Relaxed structures: HfZr3O8

A uniaxial stress strained HfZr3O8 along [001]. Positive strain is tensile. Indices refer to the conventional cell of the ordered crystal (P1). The atoms and the rest of the lattice relaxed, so that the only stress is the imposed one.

HfZr3O8 (P1), -3% uniaxial strain along [001], relaxed in PBE (VASP):
12
Lattice="0.8318 0.0061 -5.1116 -0.0072 -5.2864 -0.001 -5.2044 0.0005 -0.0109" pbc="T T T"
O -0.127 -4.466 -4.726
O -2.717 -3.431 -4.726
Zr -3.521 -5.063 -3.712
Hf -0.921 -2.858 -3.701
O 0.357 -1.375 -2.823
O -2.234 -1.286 -2.822
O -2.137 -4.008 -2.312
O -4.751 -3.91 -2.317
Zr -3.468 -2.428 -1.418
Zr -0.866 -0.222 -1.405
O -1.647 -1.844 -0.375
O -4.246 -0.787 -0.406

HfZr3O8 (P1), -1.5% uniaxial strain along [001], relaxed in PBE (VASP):
12
Lattice="0.8524 0.0066 -5.1093 -0.0076 -5.2608 -0.0006 -5.2849 0.0003 -0.0033" pbc="T T T"
O -0.065 -4.389 -4.746
O -2.696 -3.47 -4.743
Zr -3.571 -5.032 -3.702
Hf -0.931 -2.849 -3.696
O 0.352 -1.364 -2.82
O -2.279 -1.284 -2.816
O -2.152 -3.984 -2.308
O -4.807 -3.896 -2.308
Zr -3.518 -2.41 -1.413
Zr -0.876 -0.226 -1.405
O -4.368 -0.839 -0.374
O -1.729 -1.781 -0.348

HfZr3O8 (P1), +1.5% uniaxial strain along [001], relaxed in PBE (VASP):
12
Lattice="0.8798 0.0077 -5.0954 -0.0083 -5.2021 0.0006 -5.4458 -0.0002 -0.002" pbc="T T T"
O 0.038 -4.24 -4.775
O -2.672 -3.53 -4.774
Zr -3.673 -4.966 -3.693
Hf -0.952 -2.822 -3.689
O -2.386 -1.278 -2.802
O 0.324 -1.339 -2.807
O -4.915 -3.864 -2.302
O -2.178 -3.928 -2.305
Zr -3.63 -2.376 -1.406
Zr -0.908 -0.23 -1.398
O -1.886 -1.663 -0.303
O -4.608 -0.931 -0.325

HfZr3O8 (P1), +3% uniaxial strain along [001], relaxed in PBE (VASP):
12
Lattice="0.8883 0.0084 -5.0845 -0.0084 -5.1768 0.0013 -5.5263 -0.0002 -0.0069" pbc="T T T"
O 0.068 -4.189 -4.777
O -2.681 -3.543 -4.779
Zr -3.725 -4.939 -3.692
Hf -0.965 -2.81 -3.687
O -2.447 -1.274 -2.797
O 0.302 -1.33 -2.8
O -4.965 -3.85 -2.301
O -2.189 -3.905 -2.303
Zr -3.689 -2.362 -1.403
Zr -0.927 -0.23 -1.394
O -1.949 -1.625 -0.292
O -4.711 -0.957 -0.315

HfZr3O8 (P1), +3% uniaxial strain along [001], other dimensions held, relaxed in PBE (VASP):
12
Lattice="0.8946 0.0072 -5.1052 -0.0082 -5.2312 0 -5.5263 0 0" pbc="T T T"
O 0.063 -4.248 -4.793
O -2.686 -3.566 -4.792
Zr -3.716 -4.984 -3.705
Hf -0.957 -2.848 -3.702
O -2.453 -1.284 -2.797
O 0.295 -1.35 -2.801
O -2.176 -3.95 -2.319
O -4.952 -3.887 -2.315
Zr -3.691 -2.379 -1.403
Zr -0.929 -0.24 -1.396
O -1.938 -1.656 -0.294
O -4.7 -0.952 -0.314
